Relaxed structures: Al3B5N5As3

In Al3B5N5As3, every Al atom was replaced by Ga or In. Each began in the structure of Al3B5N5As3, and the atoms and the lattice relaxed within its symmetry.

Al3B5N5As3 (P3m1), unstable to distortion according to a learned potential, relaxed in rev-vdW-DF2 (VASP):
{"group": "P3m1", "cell": {"a": 2.795, "c": 26.578}, "sites": [["Al", "1a", 0, 0, 0.525], ["Al", "1b", "1/3", "2/3", 0.1021], ["Al", "1b", "1/3", "2/3", 0.6155], ["As", "1b", "1/3", "2/3", 0.7262], ["As", "1c", "2/3", "1/3", 0.1912], ["As", "1c", "2/3", "1/3", 0.849], ["B", "1a", 0, 0, 0.3172], ["B", "1a", 0, 0, 0.6819], ["B", "1a", 0, 0, 0.9769], ["B", "1b", "1/3", "2/3", 0.4322], ["B", "1b", "1/3", "2/3", 0.803], ["N", "1b", "1/3", "2/3", 0.3162], ["N", "1b", "1/3", "2/3", 0.4904], ["N", "1b", "1/3", "2/3", 0.9769], ["N", "1c", "2/3", "1/3", 0.4186], ["N", "1c", "2/3", "1/3", 0.5777]]}

Ga3B5N5As3 (P3m1), unstable to distortion according to a learned potential, relaxed in rev-vdW-DF2 (VASP):
{"group": "P3m1", "cell": {"a": 2.825, "c": 27.139}, "sites": [["As", "1b", "1/3", "2/3", 0.7296], ["As", "1c", "2/3", "1/3", 0.1935], ["As", "1c", "2/3", "1/3", 0.8491], ["B", "1a", 0, 0, 0.3164], ["B", "1a", 0, 0, 0.686], ["B", "1a", 0, 0, 0.9743], ["B", "1b", "1/3", "2/3", 0.43], ["B", "1b", "1/3", "2/3", 0.8046], ["Ga", "1a", 0, 0, 0.5233], ["Ga", "1b", "1/3", "2/3", 0.1036], ["Ga", "1b", "1/3", "2/3", 0.6182], ["N", "1b", "1/3", "2/3", 0.3155], ["N", "1b", "1/3", "2/3", 0.4869], ["N", "1b", "1/3", "2/3", 0.9745], ["N", "1c", "2/3", "1/3", 0.4172], ["N", "1c", "2/3", "1/3", 0.5774]]}

In3B5N5As3 (P3m1), unstable to distortion according to a learned potential, relaxed in rev-vdW-DF2 (VASP):
{"group": "P3m1", "cell": {"a": 2.935, "c": 27.773}, "sites": [["As", "1b", "1/3", "2/3", 0.7385], ["As", "1c", "2/3", "1/3", 0.1933], ["As", "1c", "2/3", "1/3", 0.8515], ["B", "1a", 0, 0, 0.3123], ["B", "1a", 0, 0, 0.7019], ["B", "1a", 0, 0, 0.9718], ["B", "1b", "1/3", "2/3", 0.4224], ["B", "1b", "1/3", "2/3", 0.8115], ["In", "1a", 0, 0, 0.5225], ["In", "1b", "1/3", "2/3", 0.0989], ["In", "1b", "1/3", "2/3", 0.6284], ["N", "1b", "1/3", "2/3", 0.3114], ["N", "1b", "1/3", "2/3", 0.4765], ["N", "1b", "1/3", "2/3", 0.9725], ["N", "1c", "2/3", "1/3", 0.4095], ["N", "1c", "2/3", "1/3", 0.5771]]}

Ga3B5N5As3 (P3m1), held on the lattice of Al3B5N5As3, relaxed in r2SCAN+rVV10 (VASP):
{"group": "P3m1", "cell": {"a": 2.801, "c": 26.428}, "sites": [["As", "1b", "1/3", "2/3", 0.7313], ["As", "1c", "2/3", "1/3", 0.1918], ["As", "1c", "2/3", "1/3", 0.852], ["B", "1a", 0, 0, 0.3144], ["B", "1a", 0, 0, 0.6885], ["B", "1a", 0, 0, 0.9759], ["B", "1b", "1/3", "2/3", 0.4275], ["B", "1b", "1/3", "2/3", 0.8074], ["Ga", "1a", 0, 0, 0.523], ["Ga", "1b", "1/3", "2/3", 0.1012], ["Ga", "1b", "1/3", "2/3", 0.6195], ["N", "1b", "1/3", "2/3", 0.3133], ["N", "1b", "1/3", "2/3", 0.4858], ["N", "1b", "1/3", "2/3", 0.9761], ["N", "1c", "2/3", "1/3", 0.4143], ["N", "1c", "2/3", "1/3", 0.578]]}

Ga3B5N5As3 (P3m1), held on the lattice of Al3B5N5As3, relaxed in rev-vdW-DF2 (VASP):
{"group": "P3m1", "cell": {"a": 2.795, "c": 26.579}, "sites": [["As", "1b", "1/3", "2/3", 0.7328], ["As", "1c", "2/3", "1/3", 0.1934], ["As", "1c", "2/3", "1/3", 0.8553], ["B", "1a", 0, 0, 0.3135], ["B", "1a", 0, 0, 0.6869], ["B", "1a", 0, 0, 0.977], ["B", "1b", "1/3", "2/3", 0.426], ["B", "1b", "1/3", "2/3", 0.8091], ["Ga", "1a", 0, 0, 0.5223], ["Ga", "1b", "1/3", "2/3", 0.1017], ["Ga", "1b", "1/3", "2/3", 0.6191], ["N", "1b", "1/3", "2/3", 0.3124], ["N", "1b", "1/3", "2/3", 0.4841], ["N", "1b", "1/3", "2/3", 0.9771], ["N", "1c", "2/3", "1/3", 0.4129], ["N", "1c", "2/3", "1/3", 0.5765]]}
